Relaxed structures: PuAl3

One point defect at a time was put into PuAl3: Al vacancy; Pu vacancy; Al interstitial. The perfect cell has 32 atoms. In each cell the atoms and the lattice relaxed.

PuAl3 (Pm-3m), spin-polarized, relaxed in LDA:
{"group": "Pm-3m", "cell": {"a": 4.168}, "sites": [["Al", "3c", 0, 0.5, 0.5], ["Pu", "1a", 0, 0, 0]]}

A neutral Al vacancy in PuAl3 (Pm-3m), 32-atom cell, spin-polarized, relaxed in PBEsol:
{"group": "P4/mmm", "cell": {"a": 8.363, "c": 8.496}, "sites": [["Al", "1a", 0, 0, 0], ["Al", "1c", 0.5, 0.5, 0], ["Al", "1d", 0.5, 0.5, 0.5], ["Al", "2e", 0, 0.5, 0.5], ["Al", "2f", 0, 0.5, 0], ["Al", "8s", 0, 0.2495, 0.2451], ["Al", "8t", 0.2508, 0.5, 0.2501], ["Pu", "4j", 0.2501, 0.2501, 0], ["Pu", "4k", 0.2457, 0.2457, 0.5]]}

A neutral Al vacancy in PuAl3 (Pm-3m), 32-atom cell, spin-polarized, relaxed in LDA:
{"group": "P4/mmm", "cell": {"a": 8.285, "c": 8.416}, "sites": [["Al", "1a", 0, 0, 0], ["Al", "1c", 0.5, 0.5, 0], ["Al", "1d", 0.5, 0.5, 0.5], ["Al", "2e", 0, 0.5, 0.5], ["Al", "2f", 0, 0.5, 0], ["Al", "8s", 0, 0.2493, 0.2453], ["Al", "8t", 0.2509, 0.5, 0.2503], ["Pu", "4j", 0.2501, 0.2501, 0], ["Pu", "4k", 0.2457, 0.2457, 0.5]]}

A neutral Pu vacancy in PuAl3 (Pm-3m), 32-atom cell, spin-polarized, relaxed in PBEsol:
{"group": "Pm-3m", "cell": {"a": 8.365}, "sites": [["Al", "12i", 0, 0.242, 0.242], ["Al", "12j", 0.2485, 0.2485, 0.5], ["Pu", "1b", 0.5, 0.5, 0.5], ["Pu", "3c", 0, 0.5, 0.5], ["Pu", "3d", 0, 0, 0.5]]}

A neutral Pu vacancy in PuAl3 (Pm-3m), 32-atom cell, spin-polarized, relaxed in LDA:
{"group": "Pm-3m", "cell": {"a": 8.29}, "sites": [["Al", "12i", 0, 0.2422, 0.2422], ["Al", "12j", 0.2486, 0.2486, 0.5], ["Pu", "1b", 0.5, 0.5, 0.5], ["Pu", "3c", 0, 0.5, 0.5], ["Pu", "3d", 0, 0, 0.5]]}

A neutral Al interstitial in PuAl3 (Pm-3m), 32-atom cell, spin-polarized, relaxed in PBEsol:
{"group": "Pm-3m", "cell": {"a": 8.495}, "sites": [["Al", "1b", 0.5, 0.5, 0.5], ["Al", "6e", 0, 0, 0.2471], ["Al", "6f", 0.1888, 0.5, 0.5], ["Al", "12h", 0, 0.2348, 0.5], ["Pu", "8g", 0.2557, 0.2557, 0.2557]]}

A neutral Al interstitial in PuAl3 (Pm-3m), 32-atom cell, spin-polarized, relaxed in LDA:
{"group": "Pm-3m", "cell": {"a": 8.415}, "sites": [["Al", "1b", 0.5, 0.5, 0.5], ["Al", "6e", 0, 0, 0.2469], ["Al", "6f", 0.1899, 0.5, 0.5], ["Al", "12h", 0, 0.2352, 0.5], ["Pu", "8g", 0.2556, 0.2556, 0.2556]]}
